Relaxed structures: Ir3Sn7

In Ir3Sn7, every Sn atom was replaced by Cd or Pb. Each began in the structure of Ir3Sn7, and the atoms and the lattice relaxed within its symmetry.

Ir3Sn7 (Im-3m), relaxed in r2SCAN (VASP):
{"group": "Im-3m", "cell": {"a": 9.437}, "sites": [["Ir", "12e", 0, 0, 0.3419], ["Sn", "12d", 0, 0.25, 0.5], ["Sn", "16f", 0.1648, 0.1648, 0.1648]]}

Ir3Sn7 (Im-3m), relaxed in PBEsol (VASP):
{"group": "Im-3m", "cell": {"a": 9.385}, "sites": [["Ir", "12e", 0, 0, 0.3427], ["Sn", "12d", 0, 0.25, 0.5], ["Sn", "16f", 0.165, 0.165, 0.165]]}

Ir3Cd7 (Im-3m), relaxed in PBEsol (VASP):
{"group": "Im-3m", "cell": {"a": 9.356}, "sites": [["Cd", "12d", 0, 0.25, 0.5], ["Cd", "16f", 0.1572, 0.1572, 0.1572], ["Ir", "12e", 0, 0, 0.3543]]}

Ir3Pb7 (Im-3m), unstable to distortion according to a learned potential, relaxed in PBEsol (VASP):
{"group": "Im-3m", "cell": {"a": 9.783}, "sites": [["Ir", "12e", 0, 0, 0.343], ["Pb", "12d", 0, 0.25, 0.5], ["Pb", "16f", 0.1629, 0.1629, 0.1629]]}

Ir3Pb7 (Im-3m), held on the lattice of Ir3Sn7, relaxed in r2SCAN (VASP):
{"group": "Im-3m", "cell": {"a": 9.437}, "sites": [["Ir", "12e", 0, 0, 0.3435], ["Pb", "12d", 0, 0.25, 0.5], ["Pb", "16f", 0.1641, 0.1641, 0.1641]]}

Ir3Pb7 (Im-3m), held on the lattice of Ir3Sn7, relaxed in PBEsol (VASP):
{"group": "Im-3m", "cell": {"a": 9.385}, "sites": [["Ir", "12e", 0, 0, 0.3445], ["Pb", "12d", 0, 0.25, 0.5], ["Pb", "16f", 0.1642, 0.1642, 0.1642]]}
